Relaxed structures: Cd3Zn4O7

In Cd3Zn4O7, one Zn atom in 12 (site 3 of 4) was replaced by Al, Mn or Cu. All runs used one cell of 42 atoms, in which the atoms and the lattice relaxed.

Cd3Zn4O7 (Cm), relaxed in r2SCAN:
{"group": "Cm", "cell": {"a": 5.78, "b": 3.338, "c": 19.777, "beta": 95.6}, "sites": [["Cd", "2a", 0.0704, 0.5, 0.7113], ["Cd", "2a", 0.2105, 0.5, 0.1315], ["Cd", "2a", 0.4304, 0, 0.2912], ["O", "2a", 0.0333, 0.5, 0.5999], ["O", "2a", 0.1134, 0, 0.3403], ["O", "2a", 0.1734, 0.5, 0.0201], ["O", "2a", 0.2535, 0, 0.7605], ["O", "2a", 0.3232, 0.5, 0.4695], ["O", "2a", 0.3937, 0, 0.181], ["O", "2a", 0.4632, 0.5, 0.8897], ["Zn", "2a", 0.1462, 0, 0.4385], ["Zn", "2a", 0.2863, 0, 0.8588], ["Zn", "2a", 0.3562, 0.5, 0.5688], ["Zn", "2a", 0.4963, 0.5, 0.989]]}

Cd3Zn4O7 (Cm), relaxed in PBEsol:
{"group": "Cm", "cell": {"a": 5.766, "b": 3.33, "c": 19.73, "beta": 95.61}, "sites": [["Cd", "2a", 0.0697, 0.5, 0.7092], ["Cd", "2a", 0.2895, 0, 0.8685], ["Cd", "2a", 0.4296, 0, 0.2888], ["O", "2a", 0.0368, 0, 0.1103], ["O", "2a", 0.1062, 0.5, 0.8189], ["O", "2a", 0.1769, 0, 0.5306], ["O", "2a", 0.2465, 0.5, 0.2397], ["O", "2a", 0.3266, 0, 0.9797], ["O", "2a", 0.3866, 0.5, 0.6599], ["O", "2a", 0.4667, 0, 0.4002], ["Zn", "2a", 0.0036, 0, 0.0107], ["Zn", "2a", 0.1436, 0, 0.4309], ["Zn", "2a", 0.2137, 0.5, 0.1412], ["Zn", "2a", 0.3538, 0.5, 0.5614]]}

Cd3Zn4O7 (Cm), relaxed in r2SCAN+rVV10:
{"group": "Cm", "cell": {"a": 5.753, "b": 3.322, "c": 19.744, "beta": 95.59}, "sites": [["Cd", "2a", 0.0703, 0.5, 0.711], ["Cd", "2a", 0.2105, 0.5, 0.1312], ["Cd", "2a", 0.4303, 0, 0.291], ["O", "2a", 0.0333, 0.5, 0.5999], ["O", "2a", 0.1135, 0, 0.3405], ["O", "2a", 0.1734, 0.5, 0.02], ["O", "2a", 0.2535, 0, 0.7607], ["O", "2a", 0.3232, 0.5, 0.4696], ["O", "2a", 0.3938, 0, 0.1811], ["O", "2a", 0.4633, 0.5, 0.8898], ["Zn", "2a", 0.1462, 0, 0.4386], ["Zn", "2a", 0.2863, 0, 0.8588], ["Zn", "2a", 0.3563, 0.5, 0.5688], ["Zn", "2a", 0.4963, 0.5, 0.9889]]}

Cd3Zn4O7 (started in Cm), relaxed in r2SCANh:
{"group": "R3m", "cell": {"a": 3.333, "c": 58.869}, "sites": [["Cd", "3a", 0, 0, 0.2894], ["Cd", "3a", 0, 0, 0.4295], ["Cd", "3a", 0, 0, 0.5696], ["O", "3a", 0, 0, 0.0368], ["O", "3a", 0, 0, 0.1769], ["O", "3a", 0, 0, 0.3265], ["O", "3a", 0, 0, 0.4667], ["O", "3a", 0, 0, 0.6064], ["O", "3a", 0, 0, 0.7466], ["O", "3a", 0, 0, 0.8867], ["Zn", "3a", 0, 0, 0.0036], ["Zn", "3a", 0, 0, 0.1438], ["Zn", "3a", 0, 0, 0.7138], ["Zn", "3a", 0, 0, 0.8539]]}

Cd3Zn4O7 (started in Cm), relaxed in HSE06:
{"group": "R3m", "cell": {"a": 3.357, "c": 58.93}, "sites": [["Cd", "3a", 0, 0, 0.4304], ["Cd", "3a", 0, 0, 0.5707], ["Cd", "3a", 0, 0, 0.7109], ["O", "3a", 0, 0, 0.1129], ["O", "3a", 0, 0, 0.2531], ["O", "3a", 0, 0, 0.3935], ["O", "3a", 0, 0, 0.5334], ["O", "3a", 0, 0, 0.6737], ["O", "3a", 0, 0, 0.823], ["O", "3a", 0, 0, 0.9632], ["Zn", "3a", 0, 0, 0.1459], ["Zn", "3a", 0, 0, 0.2862], ["Zn", "3a", 0, 0, 0.8563], ["Zn", "3a", 0, 0, 0.9965]]}

Al substituting for Zn (site 3 of 4) in Cd3Zn4O7 (Cm), 1 in 12, relaxed in r2SCAN:
42
Lattice="-0.0002 5.7611 0.0004 4.9892 -2.8808 0.0004 -1.6654 -0.9615 -19.7295" pbc="T T T"
Zn 1.661 -0.96 -19.513
Zn -0.001 1.919 -19.513
Zn 3.324 1.919 -19.51
O 1.661 -0.961 -17.535
O -0.002 1.919 -17.535
O 3.324 1.919 -17.531
Zn -0.001 0 -16.96
Zn 3.324 -0.003 -16.96
Zn 1.66 2.88 -16.96
O 0.002 0.001 -14.996
O 3.324 -0.006 -14.995
O 1.657 2.882 -14.995
Cd 3.324 -1.923 -14.055
Cd 1.662 0.96 -14.056
Cd -0.003 3.84 -14.055
O 3.324 -2.11 -11.766
O 1.824 1.053 -11.766
O -0.165 3.934 -11.766
Zn 1.661 -0.962 -11.237
Zn -0.002 1.919 -11.237
Al 3.324 1.919 -11.196
O 3.324 1.919 -9.425
O 1.661 -0.962 -9.31
O -0.002 1.919 -9.31
Zn 0.016 0.009 -8.641
Zn 3.324 -0.023 -8.641
Zn 1.642 2.89 -8.641
O -0.015 -0.009 -6.748
O 3.324 0.013 -6.748
O 1.673 2.872 -6.748
Cd 3.324 -1.912 -5.72
Cd 1.652 0.954 -5.72
Cd 0.006 3.834 -5.72
O 3.328 -1.917 -3.58
O 1.664 0.96 -3.58
O 0.004 3.841 -3.58
Cd 1.665 -0.959 -2.576
Cd 0.002 1.921 -2.576
Cd 3.328 1.922 -2.581
O 1.663 -0.96 -0.371
O 0.001 1.92 -0.371
O 3.327 1.921 -0.374

Al substituting for Zn (site 3 of 4) in Cd3Zn4O7 (Cm), 1 in 12, relaxed in PBEsol:
42
Lattice="-0.0004 5.7512 0.0006 4.9805 -2.8759 0.0006 -1.6633 -0.9603 -19.6656" pbc="T T T"
Zn 1.658 -0.959 -19.458
Zn -0.002 1.915 -19.458
Zn 3.317 1.915 -19.454
O 1.658 -0.96 -17.479
O -0.002 1.916 -17.479
O 3.317 1.915 -17.474
Zn -0.001 -0.001 -16.907
Zn 3.318 -0.004 -16.906
Zn 1.656 2.875 -16.906
O 0.003 0.002 -14.944
O 3.318 -0.008 -14.943
O 1.652 2.877 -14.943
Cd 3.318 -1.921 -14.006
Cd 1.66 0.958 -14.007
Cd -0.005 3.834 -14.006
O 3.318 -2.096 -11.734
O 1.81 1.045 -11.734
O -0.156 3.921 -11.734
Zn 1.658 -0.96 -11.203
Zn -0.003 1.916 -11.203
Al 3.317 1.915 -11.165
O 3.317 1.915 -9.385
O 1.657 -0.96 -9.275
O -0.003 1.915 -9.275
Zn 0.015 0.009 -8.612
Zn 3.317 -0.022 -8.611
Zn 1.639 2.884 -8.611
O -0.016 -0.009 -6.719
O 3.317 0.014 -6.718
O 1.671 2.866 -6.718
Cd 3.317 -1.908 -5.698
Cd 1.647 0.951 -5.698
Cd 0.007 3.827 -5.698
O 3.322 -1.914 -3.567
O 1.66 0.959 -3.567
O 0.003 3.834 -3.567
Cd 1.662 -0.957 -2.569
Cd 0.002 1.918 -2.569
Cd 3.322 1.918 -2.575
O 1.661 -0.958 -0.376
O 0.001 1.917 -0.376
O 3.322 1.918 -0.379

Al substituting for Zn (site 3 of 4) in Cd3Zn4O7 (Cm), 1 in 12, relaxed in r2SCAN+rVV10:
42
Lattice="0 5.7341 0.0002 4.9658 -2.8671 0.0002 -1.6566 -0.9565 -19.6931" pbc="T T T"
Zn 1.654 -0.956 -19.476
Zn 0 1.91 -19.476
Zn 3.309 1.91 -19.473
O 1.654 -0.956 -17.504
O -0.001 1.91 -17.504
O 3.309 1.91 -17.5
Zn 0 0 -16.929
Zn 3.309 -0.002 -16.929
Zn 1.653 2.867 -16.929
O 0.001 0.001 -14.972
O 3.309 -0.004 -14.972
O 1.651 2.868 -14.972
Cd 3.309 -1.912 -14.023
Cd 1.654 0.955 -14.024
Cd -0.001 3.822 -14.023
O 3.309 -2.096 -11.746
O 1.813 1.047 -11.746
O -0.161 3.914 -11.746
Zn 1.654 -0.957 -11.221
Zn -0.002 1.91 -11.221
Al 3.309 1.91 -11.176
O 3.309 1.91 -9.407
O 1.653 -0.957 -9.298
O -0.002 1.91 -9.298
Zn 0.016 0.009 -8.627
Zn 3.309 -0.022 -8.627
Zn 1.636 2.876 -8.627
O -0.015 -0.009 -6.74
O 3.309 0.014 -6.739
O 1.666 2.858 -6.739
Cd 3.308 -1.902 -5.706
Cd 1.644 0.949 -5.706
Cd 0.007 3.816 -5.706
O 3.314 -1.907 -3.575
O 1.657 0.957 -3.575
O 0.005 3.824 -3.575
Cd 1.659 -0.954 -2.564
Cd 0.004 1.913 -2.564
Cd 3.314 1.913 -2.57
O 1.655 -0.955 -0.369
O 0 1.911 -0.369
O 3.311 1.912 -0.373

Al substituting for Zn (site 3 of 4) in Cd3Zn4O7 (Cm), 1 in 12, relaxed in HSE06:
42
Lattice="-0.001 5.7959 0.001 5.0189 -2.8988 0.001 -1.6784 -0.969 -19.6883" pbc="T T T"
Zn 1.667 -0.969 -19.483
Zn -0.005 1.928 -19.483
Zn 3.339 1.928 -19.478
O 1.668 -0.969 -17.511
O -0.005 1.929 -17.511
O 3.34 1.928 -17.505
Zn -0.003 -0.002 -16.911
Zn 3.341 -0.006 -16.91
Zn 1.666 2.896 -16.91
O 0.002 0.001 -14.943
O 3.341 -0.011 -14.942
O 1.661 2.899 -14.942
Cd 3.342 -1.941 -14.027
Cd 1.674 0.966 -14.027
Cd -0.01 3.865 -14.027
O 3.342 -2.13 -11.729
O 1.838 1.061 -11.73
O -0.174 3.96 -11.729
Zn 1.669 -0.968 -11.204
Zn -0.004 1.93 -11.204
Al 3.342 1.929 -11.168
O 3.342 1.929 -9.389
O 1.67 -0.968 -9.267
O -0.004 1.93 -9.267
Zn 0.015 0.009 -8.618
Zn 3.342 -0.024 -8.617
Zn 1.65 2.907 -8.617
O -0.015 -0.008 -6.707
O 3.343 0.012 -6.706
O 1.682 2.889 -6.706
Cd 3.344 -1.924 -5.722
Cd 1.662 0.96 -5.722
Cd 0.006 3.858 -5.722
O 3.346 -1.93 -3.573
O 1.671 0.965 -3.573
O 0.001 3.863 -3.573
Cd 1.673 -0.966 -2.601
Cd 0 1.932 -2.601
Cd 3.346 1.932 -2.606
O 1.673 -0.966 -0.407
O 0 1.931 -0.407
O 3.346 1.932 -0.41

Mn substituting for Zn (site 3 of 4) in Cd3Zn4O7 (Cm), 1 in 12, spin-polarized, relaxed in r2SCAN:
42
Lattice="-0.0003 5.7953 0.0005 5.0187 -2.8979 0.0005 -1.6756 -0.9674 -19.6786" pbc="T T T"
Zn 1.671 -0.967 -19.465
Zn -0.003 1.931 -19.465
Zn 3.343 1.93 -19.467
O 1.671 -0.967 -17.507
O -0.002 1.93 -17.507
O 3.343 1.93 -17.51
Zn -0.003 -0.002 -16.911
Zn 3.343 0 -16.91
Zn 1.671 2.896 -16.91
O -0.007 -0.004 -14.972
O 3.343 0.003 -14.971
O 1.675 2.894 -14.971
Cd 3.344 -1.928 -14.017
Cd 1.666 0.962 -14.017
Cd 0.002 3.859 -14.017
O 3.344 -1.886 -11.816
O 1.63 0.941 -11.816
O 0.038 3.839 -11.816
Zn 1.671 -0.967 -11.189
Zn -0.002 1.931 -11.189
Mn 3.344 1.931 -11.221
O 1.671 -0.967 -9.232
O -0.002 1.931 -9.232
O 3.344 1.931 -9.222
Zn 0.004 0.002 -8.613
Zn 3.344 -0.008 -8.613
Zn 1.665 2.9 -8.613
O 0 0 -6.684
O 3.344 -0.003 -6.684
O 1.67 2.898 -6.684
Cd 3.344 -1.934 -5.72
Cd 1.673 0.966 -5.72
Cd -0.003 3.863 -5.72
O 3.346 -1.932 -3.554
O 1.673 0.966 -3.554
O 0 3.864 -3.554
Cd 1.673 -0.966 -2.586
Cd 0 1.932 -2.586
Cd 3.346 1.932 -2.585
O 1.674 -0.966 -0.39
O 0 1.932 -0.39
O 3.346 1.932 -0.389

Mn substituting for Zn (site 3 of 4) in Cd3Zn4O7 (Cm), 1 in 12, spin-polarized, relaxed in PBEsol:
42
Lattice="-0.0008 5.7804 0.0009 5.0055 -2.8909 0.0009 -1.6737 -0.9663 -19.6132" pbc="T T T"
Zn 1.664 -0.966 -19.406
Zn -0.005 1.924 -19.406
Zn 3.331 1.923 -19.406
O 1.664 -0.966 -17.444
O -0.005 1.924 -17.444
O 3.331 1.923 -17.444
Zn -0.005 -0.003 -16.855
Zn 3.332 -0.003 -16.854
Zn 1.663 2.887 -16.854
O -0.006 -0.003 -14.913
O 3.332 -0.003 -14.912
O 1.664 2.887 -14.912
Cd 3.332 -1.929 -13.964
Cd 1.662 0.96 -13.966
Cd -0.004 3.85 -13.964
O 3.332 -1.909 -11.76
O 1.647 0.951 -11.762
O 0.013 3.841 -11.76
Zn 1.664 -0.965 -11.155
Zn -0.004 1.924 -11.155
Mn 3.334 1.925 -11.194
O 1.666 -0.965 -9.204
O -0.002 1.925 -9.204
O 3.335 1.925 -9.23
Zn 0.004 0.002 -8.588
Zn 3.335 -0.009 -8.588
Zn 1.66 2.892 -8.588
O -0.006 -0.003 -6.667
O 3.335 0.003 -6.667
O 1.67 2.886 -6.667
Cd 3.335 -1.925 -5.697
Cd 1.663 0.96 -5.696
Cd 0 3.85 -5.697
O 3.337 -1.927 -3.545
O 1.668 0.963 -3.545
O 0 3.853 -3.545
Cd 1.668 -0.964 -2.576
Cd 0 1.927 -2.576
Cd 3.337 1.926 -2.577
O 1.669 -0.963 -0.388
O 0 1.927 -0.388
O 3.337 1.927 -0.388

Mn substituting for Zn (site 3 of 4) in Cd3Zn4O7 (Cm), 1 in 12, spin-polarized, relaxed in r2SCAN+rVV10:
42
Lattice="-0.0004 5.7687 0.0006 4.9957 -2.8847 0.0006 -1.6685 -0.9633 -19.6441" pbc="T T T"
Zn 1.662 -0.963 -19.429
Zn -0.003 1.921 -19.429
Zn 3.327 1.921 -19.431
O 1.662 -0.963 -17.477
O -0.003 1.921 -17.477
O 3.327 1.921 -17.479
Zn -0.004 -0.002 -16.882
Zn 3.327 -0.001 -16.882
Zn 1.663 2.882 -16.882
O -0.007 -0.004 -14.949
O 3.328 0.003 -14.948
O 1.667 2.88 -14.948
Cd 3.328 -1.919 -13.988
Cd 1.658 0.957 -13.988
Cd 0.002 3.841 -13.988
O 3.328 -1.877 -11.795
O 1.621 0.936 -11.795
O 0.039 3.82 -11.795
Zn 1.663 -0.963 -11.168
Zn -0.002 1.922 -11.168
Mn 3.328 1.921 -11.203
O 1.663 -0.963 -9.217
O -0.002 1.922 -9.217
O 3.328 1.922 -9.209
Zn 0.003 0.002 -8.6
Zn 3.328 -0.007 -8.6
Zn 1.658 2.886 -8.6
O -0.001 0 -6.678
O 3.329 -0.002 -6.678
O 1.662 2.884 -6.678
Cd 3.329 -1.925 -5.706
Cd 1.664 0.961 -5.706
Cd -0.003 3.845 -5.706
O 3.331 -1.923 -3.55
O 1.666 0.962 -3.55
O 0 3.846 -3.55
Cd 1.666 -0.961 -2.575
Cd 0 1.923 -2.575
Cd 3.331 1.923 -2.574
O 1.666 -0.961 -0.388
O 0 1.924 -0.388
O 3.33 1.923 -0.386

Mn substituting for Zn (site 3 of 4) in Cd3Zn4O7 (Cm), 1 in 12, spin-polarized, relaxed in r2SCANh:
42
Lattice="0 5.7891 0.0001 5.0135 -2.8946 0.0001 -1.6719 -0.9653 -19.6246" pbc="T T T"
Zn 1.671 -0.965 -19.414
Zn 0 1.93 -19.414
Zn 3.343 1.93 -19.418
O 1.671 -0.965 -17.464
O 0 1.93 -17.464
O 3.342 1.93 -17.468
Zn -0.002 -0.001 -16.862
Zn 3.342 0.002 -16.862
Zn 1.673 2.893 -16.862
O -0.007 -0.004 -14.929
O 3.342 0.007 -14.929
O 1.677 2.891 -14.929
Cd 3.342 -1.922 -13.98
Cd 1.664 0.961 -13.98
Cd 0.006 3.855 -13.98
O 3.341 -1.86 -11.799
O 1.609 0.929 -11.799
O 0.06 3.824 -11.799
Zn 1.67 -0.965 -11.153
Zn -0.001 1.929 -11.153
Mn 3.341 1.929 -11.206
O 1.67 -0.965 -9.197
O -0.001 1.929 -9.197
O 3.341 1.929 -9.165
Zn -0.002 -0.001 -8.585
Zn 3.341 0 -8.585
Zn 1.671 2.894 -8.585
O 0.004 0.002 -6.649
O 3.341 -0.007 -6.649
O 1.665 2.897 -6.649
Cd 3.341 -1.935 -5.709
Cd 1.674 0.967 -5.709
Cd -0.005 3.861 -5.709
O 3.343 -1.931 -3.54
O 1.672 0.966 -3.54
O -0.001 3.86 -3.54
Cd 1.672 -0.965 -2.589
Cd 0 1.93 -2.589
Cd 3.342 1.93 -2.585
O 1.672 -0.965 -0.399
O 0.001 1.931 -0.399
O 3.342 1.93 -0.397

Mn substituting for Zn (site 3 of 4) in Cd3Zn4O7 (Cm), 1 in 12, spin-polarized, relaxed in HSE06:
42
Lattice="0 5.8293 0 5.0483 -2.9146 0 -1.683 -0.9717 -19.6478" pbc="T T T"
Zn 1.683 -0.972 -19.447
Zn 0 1.943 -19.447
Zn 3.366 1.943 -19.45
O 1.683 -0.972 -17.485
O 0 1.943 -17.485
O 3.366 1.943 -17.489
Zn -0.002 -0.001 -16.879
Zn 3.366 0.002 -16.879
Zn 1.684 2.914 -16.879
O -0.006 -0.004 -14.932
O 3.365 0.007 -14.932
O 1.689 2.911 -14.932
Cd 3.366 -1.936 -14.005
Cd 1.676 0.968 -14.005
Cd 0.007 3.882 -14.005
O 3.365 -1.878 -11.817
O 1.626 0.939 -11.817
O 0.056 3.853 -11.817
Zn 1.682 -0.972 -11.171
Zn 0 1.943 -11.171
Mn 3.365 1.943 -11.217
O 1.682 -0.972 -9.203
O 0 1.943 -9.203
O 3.365 1.943 -9.169
Zn -0.001 -0.001 -8.586
Zn 3.365 0 -8.586
Zn 1.683 2.914 -8.586
O 0.005 0.003 -6.636
O 3.365 -0.006 -6.635
O 1.677 2.917 -6.635
Cd 3.365 -1.948 -5.718
Cd 1.686 0.974 -5.718
Cd -0.004 3.888 -5.718
O 3.366 -1.944 -3.54
O 1.684 0.972 -3.54
O -0.001 3.887 -3.54
Cd 1.683 -0.972 -2.609
Cd 0 1.943 -2.609
Cd 3.365 1.943 -2.606
O 1.684 -0.972 -0.414
O 0 1.944 -0.414
O 3.365 1.943 -0.412

Cu substituting for Zn (site 3 of 4) in Cd3Zn4O7 (Cm), 1 in 12, spin-polarized, relaxed in r2SCAN:
42
Lattice="0 5.7894 0 5.0137 -2.8947 0 -1.6716 -0.9651 -19.606" pbc="T T T"
Zn 1.671 -0.964 -19.388
Zn 0 1.929 -19.388
Zn 3.341 1.929 -19.387
O 1.671 -0.965 -17.433
O 0 1.929 -17.433
O 3.342 1.929 -17.432
Zn 0 0 -16.828
Zn 3.342 -0.001 -16.828
Zn 1.67 2.895 -16.828
O 0.001 0.001 -14.892
O 3.342 -0.002 -14.892
O 1.669 2.895 -14.892
Cd 3.342 -1.933 -13.93
Cd 1.673 0.966 -13.93
Cd -0.003 3.861 -13.93
O 3.342 -1.909 -11.736
O 1.653 0.955 -11.736
O 0.018 3.849 -11.736
Zn 1.671 -0.965 -11.162
Zn 0 1.93 -11.162
Cu 3.343 1.93 -11.143
O 3.342 1.93 -9.257
O 1.671 -0.965 -9.201
O 0 1.93 -9.201
Zn 0.011 0.006 -8.619
Zn 3.342 -0.013 -8.619
Zn 1.66 2.901 -8.619
O -0.01 -0.006 -6.69
O 3.343 0.012 -6.69
O 1.681 2.889 -6.69
Cd 3.342 -1.921 -5.721
Cd 1.663 0.96 -5.721
Cd 0.008 3.855 -5.721
O 3.343 -1.928 -3.557
O 1.67 0.964 -3.557
O 0.002 3.859 -3.557
Cd 1.672 -0.965 -2.581
Cd 0 1.93 -2.581
Cd 3.343 1.93 -2.587
O 1.671 -0.965 -0.39
O 0 1.93 -0.39
O 3.343 1.93 -0.393

Cu substituting for Zn (site 3 of 4) in Cd3Zn4O7 (Cm), 1 in 12, spin-polarized, relaxed in PBEsol:
42
Lattice="-0.0005 5.7752 0.0007 5.0012 -2.888 0.0007 -1.671 -0.9647 -19.5515" pbc="T T T"
Zn 1.663 -0.964 -19.339
Zn -0.003 1.922 -19.339
Zn 3.329 1.922 -19.337
O 1.663 -0.965 -17.384
O -0.004 1.923 -17.384
O 3.329 1.922 -17.382
Zn -0.004 -0.002 -16.78
Zn 3.33 -0.003 -16.78
Zn 1.662 2.886 -16.78
O -0.002 -0.001 -14.846
O 3.33 -0.006 -14.845
O 1.66 2.887 -14.845
Cd 3.33 -1.933 -13.884
Cd 1.667 0.962 -13.885
Cd -0.009 3.85 -13.884
O 3.331 -1.911 -11.698
O 1.649 0.952 -11.7
O 0.011 3.84 -11.698
Zn 1.664 -0.964 -11.133
Zn -0.003 1.923 -11.133
Cu 3.332 1.924 -11.134
O 1.666 -0.963 -9.174
O -0.001 1.924 -9.174
O 3.333 1.924 -9.222
Zn 0.004 0.002 -8.597
Zn 3.333 -0.007 -8.597
Zn 1.661 2.89 -8.597
O -0.01 -0.006 -6.667
O 3.333 0.01 -6.667
O 1.675 2.882 -6.667
Cd 3.333 -1.918 -5.701
Cd 1.659 0.958 -5.701
Cd 0.006 3.845 -5.701
O 3.335 -1.923 -3.549
O 1.666 0.962 -3.548
O 0.002 3.849 -3.549
Cd 1.667 -0.962 -2.575
Cd 0 1.925 -2.575
Cd 3.335 1.925 -2.58
O 1.667 -0.962 -0.393
O 0 1.925 -0.393
O 3.334 1.925 -0.396

Cu substituting for Zn (site 3 of 4) in Cd3Zn4O7 (Cm), 1 in 12, spin-polarized, relaxed in r2SCAN+rVV10:
42
Lattice="-0.0004 5.7626 0.0003 4.9904 -2.8817 0.0003 -1.6648 -0.9612 -19.5697" pbc="T T T"
Zn 1.662 -0.96 -19.351
Zn -0.001 1.92 -19.351
Zn 3.325 1.919 -19.349
O 1.662 -0.961 -17.402
O -0.001 1.92 -17.402
O 3.325 1.92 -17.4
Zn -0.001 -0.001 -16.797
Zn 3.326 -0.002 -16.797
Zn 1.662 2.881 -16.797
O 0.001 0.001 -14.868
O 3.326 -0.003 -14.868
O 1.66 2.882 -14.868
Cd 3.326 -1.925 -13.898
Cd 1.666 0.962 -13.9
Cd -0.004 3.843 -13.898
O 3.326 -1.902 -11.714
O 1.646 0.951 -11.713
O 0.016 3.831 -11.714
Zn 1.662 -0.962 -11.14
Zn -0.002 1.921 -11.14
Cu 3.32 1.917 -11.126
O 1.663 -0.961 -9.186
O -0.001 1.92 -9.186
O 3.326 1.92 -9.243
Zn 0.008 0.005 -8.606
Zn 3.326 -0.011 -8.605
Zn 1.654 2.886 -8.605
O -0.012 -0.007 -6.682
O 3.326 0.012 -6.682
O 1.674 2.875 -6.682
Cd 3.326 -1.912 -5.707
Cd 1.654 0.955 -5.707
Cd 0.008 3.837 -5.707
O 3.327 -1.919 -3.553
O 1.661 0.959 -3.553
O 0.002 3.841 -3.553
Cd 1.663 -0.96 -2.57
Cd 0 1.921 -2.57
Cd 3.327 1.921 -2.577
O 1.664 -0.96 -0.387
O 0 1.921 -0.387
O 3.327 1.921 -0.391

Cu substituting for Zn (site 3 of 4) in Cd3Zn4O7 (Cm), 1 in 12, spin-polarized, relaxed in r2SCANh:
42
Lattice="-0.0036 5.784 0.0008 5.0073 -2.8951 0.0008 -1.6725 -0.9656 -19.5503" pbc="T T T"
Zn 1.664 -0.967 -19.334
Zn -0.005 1.925 -19.334
Zn 3.331 1.923 -19.333
O 1.664 -0.967 -17.388
O -0.006 1.925 -17.388
O 3.331 1.923 -17.387
Zn -0.004 -0.002 -16.775
Zn 3.333 -0.005 -16.775
Zn 1.662 2.889 -16.775
O -0.003 -0.002 -14.845
O 3.333 -0.006 -14.846
O 1.661 2.889 -14.846
Cd 3.333 -1.934 -13.889
Cd 1.666 0.962 -13.889
Cd -0.008 3.854 -13.889
O 3.335 -1.902 -11.712
O 1.647 0.951 -11.71
O 0.02 3.839 -11.712
Zn 1.667 -0.965 -11.129
Zn -0.002 1.927 -11.129
Cu 3.334 1.925 -11.093
O 1.666 -0.966 -9.167
O -0.004 1.926 -9.167
O 3.332 1.924 -9.218
Zn 0.008 0.005 -8.592
Zn 3.335 -0.015 -8.59
Zn 1.654 2.896 -8.59
O -0.011 -0.006 -6.658
O 3.335 0.007 -6.656
O 1.673 2.885 -6.656
Cd 3.338 -1.923 -5.709
Cd 1.66 0.959 -5.71
Cd 0.004 3.852 -5.709
O 3.337 -1.929 -3.544
O 1.665 0.961 -3.545
O -0.002 3.855 -3.544
Cd 1.669 -0.965 -2.583
Cd -0.001 1.928 -2.583
Cd 3.336 1.926 -2.587
O 1.668 -0.965 -0.399
O -0.002 1.928 -0.399
O 3.335 1.926 -0.402

Cu substituting for Zn (site 3 of 4) in Cd3Zn4O7 (Cm), 1 in 12, spin-polarized, relaxed in HSE06:
42
Lattice="-0.0028 5.8235 0.0005 5.0419 -2.9142 0.0005 -1.6829 -0.9716 -19.5818" pbc="T T T"
Zn 1.677 -0.973 -19.375
Zn -0.004 1.939 -19.375
Zn 3.356 1.937 -19.375
O 1.677 -0.973 -17.417
O -0.004 1.939 -17.417
O 3.356 1.938 -17.416
Zn -0.003 -0.002 -16.802
Zn 3.358 -0.003 -16.802
Zn 1.676 2.909 -16.802
O -0.001 -0.001 -14.857
O 3.358 -0.003 -14.858
O 1.676 2.909 -14.858
Cd 3.359 -1.945 -13.924
Cd 1.679 0.97 -13.922
Cd -0.005 3.881 -13.924
O 3.361 -1.918 -11.738
O 1.662 0.96 -11.734
O 0.02 3.87 -11.738
Zn 1.681 -0.971 -11.149
Zn 0 1.942 -11.149
Cu 3.358 1.939 -11.107
O 1.678 -0.973 -9.176
O -0.003 1.94 -9.176
O 3.355 1.937 -9.228
Zn 0.009 0.005 -8.594
Zn 3.358 -0.016 -8.592
Zn 1.665 2.917 -8.592
O -0.01 -0.006 -6.647
O 3.359 0.005 -6.645
O 1.684 2.906 -6.645
Cd 3.36 -1.937 -5.718
Cd 1.673 0.966 -5.719
Cd 0.003 3.879 -5.718
O 3.36 -1.942 -3.545
O 1.677 0.968 -3.546
O -0.002 3.881 -3.545
Cd 1.68 -0.971 -2.603
Cd -0.001 1.941 -2.603
Cd 3.359 1.939 -2.607
O 1.68 -0.972 -0.414
O -0.002 1.941 -0.414
O 3.359 1.939 -0.415
